Relaxed structures: Si2CGe

Films of Si2CGe with (11-20) faces were cut to different thicknesses. Each has the bulk's composition, and bare surfaces. Indices refer to the conventional cell of the ordered crystal (P3m1). The in-plane lattice was held at the bulk's, and all atoms relaxed.

The (11-20) surface of Si2CGe (P3m1), 3.5 Å film, relaxed in PBE (VASP):
16
Lattice="11.7989 0 0 0 6.0385 0 0 0 14.7424" pbc="T T F"
Ge 2.963 2.661 5.926
Ge 11.543 0.855 5.959
Si 9.471 0.927 7.143
Si 0.852 2.61 7.08
C 5.873 1.001 7.238
C 8.568 2.465 7.24
Si 4.073 1.057 7.291
Si 6.778 2.515 7.275
C 5.873 4.02 7.505
Si 4.073 4.076 7.451
Si 6.778 5.534 7.467
C 8.568 5.484 7.503
Si 9.471 3.946 7.599
Si 0.852 5.629 7.663
Ge 11.543 3.874 8.783
Ge 2.963 5.68 8.816

The (11-20) surface of Si2CGe (P3m1), 5.2 Å film, relaxed in PBE (VASP):
24
Lattice="11.7989 0 0 0 6.0385 0 0 0 16.4848" pbc="T T F"
Ge 11.546 0.635 5.844
Ge 3.101 3.243 5.892
Si 4.207 1.274 6.737
C 5.991 0.995 6.811
Si 0.932 2.525 6.831
Si 9.413 0.896 7.005
Si 6.617 5.318 6.955
C 8.448 5.347 7.373
Si 0.643 0.33 8.242
Si 6.682 2.074 8.242
C 8.605 2.154 8.242
Si 4.088 3.596 8.242
Si 9.273 3.907 8.242
C 5.959 3.992 8.242
Ge 11.618 4.094 8.242
Ge 2.989 5.808 8.242
C 8.448 5.347 9.112
Si 9.413 0.896 9.48
Si 6.617 5.318 9.53
C 5.991 0.995 9.674
Si 4.207 1.274 9.748
Si 0.932 2.525 9.654
Ge 11.546 0.635 10.641
Ge 3.101 3.243 10.593

The (11-20) surface of Si2CGe (P3m1), 7.0 Å film, relaxed in PBE (VASP):
32
Lattice="11.7989 0 0 0 6.0385 0 0 0 18.2272" pbc="T T F"
Ge 11.376 0.734 5.588
Ge 3.121 3.168 5.696
Si 0.876 2.498 6.576
Si 4.224 1.308 6.659
C 5.981 0.96 6.935
Si 9.353 0.871 7
C 8.509 5.292 7.114
Si 6.733 5.362 7.19
Si 0.693 0.3 7.932
Si 4.097 3.707 8.062
Ge 11.642 4.037 8.142
Ge 3.073 5.884 8.115
Si 6.697 2.056 8.243
C 8.64 2.106 8.248
C 6.018 3.968 8.244
Si 9.212 4.044 8.299
Si 9.212 1.025 9.928
C 6.018 0.949 9.983
Si 6.697 5.075 9.985
C 8.64 5.126 9.979
Ge 11.642 1.018 10.086
Ge 3.073 2.864 10.112
Si 4.097 0.688 10.165
Si 0.693 3.319 10.295
Si 6.733 2.343 11.037
C 8.509 2.273 11.113
Si 9.353 3.89 11.227
C 5.981 3.979 11.292
Si 4.224 4.327 11.569
Si 0.876 5.517 11.651
Ge 3.121 0.149 12.531
Ge 11.376 3.753 12.639

The (11-20) surface of Si2CGe (P3m1), 8.7 Å film, relaxed in PBE (VASP):
40
Lattice="11.7989 0 0 0 6.0385 0 0 0 19.9696" pbc="T T F"
Ge 11.272 0.711 5.556
Ge 3.141 3.233 5.646
Si 0.869 2.461 6.47
Si 4.303 1.375 6.557
C 6.027 0.988 6.948
Si 9.3 0.884 7.057
C 8.498 5.28 7.168
Si 6.742 5.37 7.238
Si 0.695 0.267 7.868
Si 4.123 3.756 8.024
Ge 11.616 4.03 7.951
Ge 3.117 5.933 7.965
Si 6.685 2.011 8.369
C 8.626 2.092 8.406
C 6.025 3.962 8.355
Si 9.204 4.033 8.373
Si 4.13 0.807 9.985
C 6.077 1.003 9.985
Si 9.19 1.003 9.985
Ge 11.604 1.033 9.985
Ge 3.085 2.916 9.985
Si 0.727 3.222 9.985
Si 6.666 4.991 9.985
C 8.649 4.968 9.985
Si 6.685 2.011 11.6
C 8.626 2.092 11.564
C 6.025 3.962 11.615
Si 9.204 4.033 11.597
Si 4.123 3.756 11.945
Ge 11.616 4.03 12.018
Ge 3.117 5.933 12.004
Si 0.695 0.267 12.102
Si 6.742 5.37 12.731
C 8.498 5.28 12.802
Si 9.3 0.884 12.912
C 6.027 0.988 13.021
Si 4.303 1.375 13.413
Si 0.869 2.461 13.5
Ge 3.141 3.233 14.323
Ge 11.272 0.711 14.414
